Relaxed structures: LiFeF4

In LiFeF4, every F atom was replaced by H or Cl. Each began in the structure of LiFeF4, and the atoms and the lattice relaxed within its symmetry.

LiFeCl4 (Cmmm), spin-polarized, not the ground state, unstable to distortion according to a learned potential, relaxed in PBE (VASP):
{"group": "Cmmm", "cell": {"a": 8.049, "b": 9.526, "c": 3.58}, "sites": [["Cl", "4g", 0.206, 0, 0], ["Cl", "4j", 0, 0.3267, 0.5], ["Fe", "2b", 0, 0.5, 0], ["Li", "2d", 0, 0, 0.5]]}
